Trigonal Ta3B2Si from first principles

Ta3B2Si was modelled from Ta3C2Si (P-3m1; itself made from TaC by substitution) by replacing C by B.

How was it computed?
LDA: plane-wave DFT (VASP), gave the structure
PET-OMAD-S: machine-learned potential, relaxed for itself

Computing times, on virtual CPUs of a shared server
Method | k-points | One run
LDA (VASP) | 14×14×4 | 3.7 min on 1 CPU
PET-OMAD-S | n/a | under 1 s on 1 CPU
One run is the wall time to compute the 6-atom cell from scratch, at fixed geometry with those k-points, plus any analysis of its bands, orbitals and charges, which differs between methods.

A machine-learned potential finds that this structure, once disturbed, distorts and gains at least 6 meV per atom. The density of states is a broadened average over interpolated bands, and can be 20% or more from the value at the Fermi level itself.

What does the calculation predict?
Method | Formation energy (eV/atom) | Volume per atom (Å³) | Bulk modulus (GPa) | Density of states at E_F (states/eV per atom)
LDA | −0.488 | 13.23 | n/a | 0.36
PET-OMAD-S | −0.491 | 13.52 | 191 | n/a

It has no band gap in LDA, and the states at the Fermi level are mainly Ta d.

What is known of its stability?
At 0 K, PET-OMAD-S finds it unstable, with imaginary vibration in a supercell of 24 atoms (down to 104i cm⁻¹).

Where are the atoms?
data_Ta3B2Si
_symmetry_space_group_name_H-M 'P-3m1'
_symmetry_Int_Tables_number 164
_cell_length_a 3.244
_cell_length_b 3.244
_cell_length_c 8.714
_cell_angle_alpha 90
_cell_angle_beta 90
_cell_angle_gamma 120
loop_
_atom_site_label
_atom_site_fract_x
_atom_site_fract_y
_atom_site_fract_z
B1 0.6667 0.3333 0.1513
Si1 0 0 0.5
Ta1 0.3333 0.6667 0.2887
Ta2 0 0 0